Relaxed structures: Sc5Co4Ni

A uniaxial stress strained Sc5Co4Ni along [100]. Positive strain is tensile. The atoms and the rest of the lattice relaxed, so that the only stress is the imposed one.

Sc5Co4Ni (P4/mmm), spin-polarized, relaxed in PBEsol:
{"group": "P4/mmm", "cell": {"a": 3.072, "c": 15.518}, "sites": [["Co", "2h", 0.5, 0.5, 0.0998], ["Co", "2h", 0.5, 0.5, 0.2999], ["Ni", "1d", 0.5, 0.5, 0.5], ["Sc", "1a", 0, 0, 0], ["Sc", "2g", 0, 0, 0.199], ["Sc", "2g", 0, 0, 0.3979]]}

Sc5Co4Ni (P4/mmm), spin-polarized, relaxed in HISS:
{"group": "P4/mmm", "cell": {"a": 3.223, "c": 16.213}, "sites": [["Co", "2h", 0.5, 0.5, 0.1001], ["Co", "2h", 0.5, 0.5, 0.3013], ["Ni", "1d", 0.5, 0.5, 0.5], ["Sc", "1a", 0, 0, 0], ["Sc", "2g", 0, 0, 0.2004], ["Sc", "2g", 0, 0, 0.3966]]}

Sc5Co4Ni (P4/mmm), spin-polarized, relaxed in HSE06:
{"group": "P4/mmm", "cell": {"a": 3.202, "c": 16.024}, "sites": [["Co", "2h", 0.5, 0.5, 0.1005], ["Co", "2h", 0.5, 0.5, 0.302], ["Ni", "1d", 0.5, 0.5, 0.5], ["Sc", "1a", 0, 0, 0], ["Sc", "2g", 0, 0, 0.2], ["Sc", "2g", 0, 0, 0.3976]]}

Sc5Co4Ni (P4/mmm), +0.8% uniaxial strain along [100], spin-polarized, relaxed in r2SCAN:
{"group": "Pmmm", "cell": {"a": 3.145, "b": 3.176, "c": 15.598}, "sites": [["Co", "2t", 0.5, 0.5, 0.1007], ["Co", "2t", 0.5, 0.5, 0.3027], ["Ni", "1h", 0.5, 0.5, 0.5], ["Sc", "1a", 0, 0, 0], ["Sc", "2q", 0, 0, 0.1997], ["Sc", "2q", 0, 0, 0.3988]]}

Sc5Co4Ni (P4/mmm), +0.8% uniaxial strain along [100], spin-polarized, relaxed in PBEsol:
{"group": "Pmmm", "cell": {"a": 3.073, "b": 3.096, "c": 15.439}, "sites": [["Co", "2t", 0.5, 0.5, 0.0998], ["Co", "2t", 0.5, 0.5, 0.3001], ["Ni", "1h", 0.5, 0.5, 0.5], ["Sc", "1a", 0, 0, 0], ["Sc", "2q", 0, 0, 0.1991], ["Sc", "2q", 0, 0, 0.398]]}

Sc5Co4Ni (P4/mmm), +0.8% uniaxial strain along [100], spin-polarized, relaxed in HISS:
{"group": "Pmmm", "cell": {"a": 3.219, "b": 3.248, "c": 16.189}, "sites": [["Co", "2t", 0.5, 0.5, 0.1001], ["Co", "2t", 0.5, 0.5, 0.3013], ["Ni", "1h", 0.5, 0.5, 0.5], ["Sc", "1a", 0, 0, 0], ["Sc", "2q", 0, 0, 0.2004], ["Sc", "2q", 0, 0, 0.3967]]}

Sc5Co4Ni (P4/mmm), +0.8% uniaxial strain along [100], spin-polarized, relaxed in HSE06 (doubtful: the cells may be in different spin or electronic states, so their differences needn't come from the stated change):
{"group": "Pmmm", "cell": {"a": 3.194, "b": 3.228, "c": 15.988}, "sites": [["Co", "2t", 0.5, 0.5, 0.1007], ["Co", "2t", 0.5, 0.5, 0.3026], ["Ni", "1h", 0.5, 0.5, 0.5], ["Sc", "1a", 0, 0, 0], ["Sc", "2q", 0, 0, 0.2003], ["Sc", "2q", 0, 0, 0.398]]}

Sc5Co4Ni (P4/mmm), +1.6% uniaxial strain along [100], spin-polarized, relaxed in r2SCAN (doubtful: two programs disagree under PBEsol):
{"group": "Pmmm", "cell": {"a": 3.139, "b": 3.202, "c": 15.574}, "sites": [["Co", "2t", 0.5, 0.5, 0.1007], ["Co", "2t", 0.5, 0.5, 0.3028], ["Ni", "1h", 0.5, 0.5, 0.5], ["Sc", "1a", 0, 0, 0], ["Sc", "2q", 0, 0, 0.1998], ["Sc", "2q", 0, 0, 0.3988]]}

Sc5Co4Ni (P4/mmm), +1.6% uniaxial strain along [100], spin-polarized, relaxed in PBEsol (doubtful: two programs disagree under PBEsol):
{"group": "Pmmm", "cell": {"a": 3.069, "b": 3.121, "c": 15.392}, "sites": [["Co", "2t", 0.5, 0.5, 0.0998], ["Co", "2t", 0.5, 0.5, 0.3003], ["Ni", "1h", 0.5, 0.5, 0.5], ["Sc", "1a", 0, 0, 0], ["Sc", "2q", 0, 0, 0.1992], ["Sc", "2q", 0, 0, 0.398]]}

Sc5Co4Ni (P4/mmm), +1.6% uniaxial strain along [100], spin-polarized, relaxed in HISS:
{"group": "Pmmm", "cell": {"a": 3.215, "b": 3.274, "c": 16.167}, "sites": [["Co", "2t", 0.5, 0.5, 0.1001], ["Co", "2t", 0.5, 0.5, 0.3014], ["Ni", "1h", 0.5, 0.5, 0.5], ["Sc", "1a", 0, 0, 0], ["Sc", "2q", 0, 0, 0.2005], ["Sc", "2q", 0, 0, 0.3968]]}

Sc5Co4Ni (P4/mmm), +1.6% uniaxial strain along [100], spin-polarized, relaxed in HSE06 (doubtful: the cells may be in different spin or electronic states, so their differences needn't come from the stated change):
{"group": "Pmmm", "cell": {"a": 3.191, "b": 3.254, "c": 15.963}, "sites": [["Co", "2t", 0.5, 0.5, 0.1007], ["Co", "2t", 0.5, 0.5, 0.3027], ["Ni", "1h", 0.5, 0.5, 0.5], ["Sc", "1a", 0, 0, 0], ["Sc", "2q", 0, 0, 0.2004], ["Sc", "2q", 0, 0, 0.3981]]}

Sc5Co4Ni (P4/mmm), +2.4% uniaxial strain along [100], spin-polarized, relaxed in r2SCAN (doubtful: two programs disagree under PBEsol):
{"group": "Pmmm", "cell": {"a": 3.133, "b": 3.227, "c": 15.552}, "sites": [["Co", "2t", 0.5, 0.5, 0.1007], ["Co", "2t", 0.5, 0.5, 0.3029], ["Ni", "1h", 0.5, 0.5, 0.5], ["Sc", "1a", 0, 0, 0], ["Sc", "2q", 0, 0, 0.1998], ["Sc", "2q", 0, 0, 0.3988]]}

Sc5Co4Ni (P4/mmm), +2.4% uniaxial strain along [100], spin-polarized, relaxed in PBEsol (doubtful: two programs disagree under PBEsol):
{"group": "Pmmm", "cell": {"a": 3.062, "b": 3.145, "c": 15.355}, "sites": [["Co", "2t", 0.5, 0.5, 0.0999], ["Co", "2t", 0.5, 0.5, 0.3005], ["Ni", "1h", 0.5, 0.5, 0.5], ["Sc", "1a", 0, 0, 0], ["Sc", "2q", 0, 0, 0.1993], ["Sc", "2q", 0, 0, 0.3979]]}

Sc5Co4Ni (P4/mmm), +2.4% uniaxial strain along [100], spin-polarized, relaxed in HISS:
{"group": "Pmmm", "cell": {"a": 3.212, "b": 3.3, "c": 16.141}, "sites": [["Co", "2t", 0.5, 0.5, 0.1001], ["Co", "2t", 0.5, 0.5, 0.3015], ["Ni", "1h", 0.5, 0.5, 0.5], ["Sc", "1a", 0, 0, 0], ["Sc", "2q", 0, 0, 0.2006], ["Sc", "2q", 0, 0, 0.397]]}

Sc5Co4Ni (P4/mmm), +2.4% uniaxial strain along [100], spin-polarized, relaxed in HSE06 (doubtful: the cells may be in different spin or electronic states, so their differences needn't come from the stated change):
{"group": "Pmmm", "cell": {"a": 3.187, "b": 3.279, "c": 15.939}, "sites": [["Co", "2t", 0.5, 0.5, 0.1007], ["Co", "2t", 0.5, 0.5, 0.3027], ["Ni", "1h", 0.5, 0.5, 0.5], ["Sc", "1a", 0, 0, 0], ["Sc", "2q", 0, 0, 0.2006], ["Sc", "2q", 0, 0, 0.3982]]}

Sc5Co4Ni (P4/mmm), +2.4% uniaxial strain along [100], other dimensions held, spin-polarized, relaxed in r2SCAN:
{"group": "Pmmm", "cell": {"a": 3.151, "b": 3.227, "c": 15.622}, "sites": [["Co", "2t", 0.5, 0.5, 0.1008], ["Co", "2t", 0.5, 0.5, 0.303], ["Ni", "1h", 0.5, 0.5, 0.5], ["Sc", "1a", 0, 0, 0], ["Sc", "2q", 0, 0, 0.1998], ["Sc", "2q", 0, 0, 0.3988]]}

Sc5Co4Ni (P4/mmm), +2.4% uniaxial strain along [100], other dimensions held, spin-polarized, relaxed in PBEsol:
{"group": "Pmmm", "cell": {"a": 3.072, "b": 3.145, "c": 15.518}, "sites": [["Co", "2t", 0.5, 0.5, 0.0998], ["Co", "2t", 0.5, 0.5, 0.3004], ["Ni", "1h", 0.5, 0.5, 0.5], ["Sc", "1a", 0, 0, 0], ["Sc", "2q", 0, 0, 0.1992], ["Sc", "2q", 0, 0, 0.3978]]}

Sc5Co4Ni (P4/mmm), +2.4% uniaxial strain along [100], other dimensions held, spin-polarized, relaxed in HISS (doubtful):
{"group": "Pmmm", "cell": {"a": 3.223, "b": 3.3, "c": 16.214}, "sites": [["Co", "2t", 0.5, 0.5, 0.1001], ["Co", "2t", 0.5, 0.5, 0.3014], ["Ni", "1h", 0.5, 0.5, 0.5], ["Sc", "1a", 0, 0, 0], ["Sc", "2q", 0, 0, 0.2006], ["Sc", "2q", 0, 0, 0.3969]]}

Sc5Co4Ni (P4/mmm), +2.4% uniaxial strain along [100], other dimensions held, spin-polarized, relaxed in HSE06 (doubtful: the cells may be in different spin or electronic states, so their differences needn't come from the stated change):
{"group": "Pmmm", "cell": {"a": 3.202, "b": 3.279, "c": 16.027}, "sites": [["Co", "2t", 0.5, 0.5, 0.1007], ["Co", "2t", 0.5, 0.5, 0.3027], ["Ni", "1h", 0.5, 0.5, 0.5], ["Sc", "1a", 0, 0, 0], ["Sc", "2q", 0, 0, 0.2008], ["Sc", "2q", 0, 0, 0.3982]]}
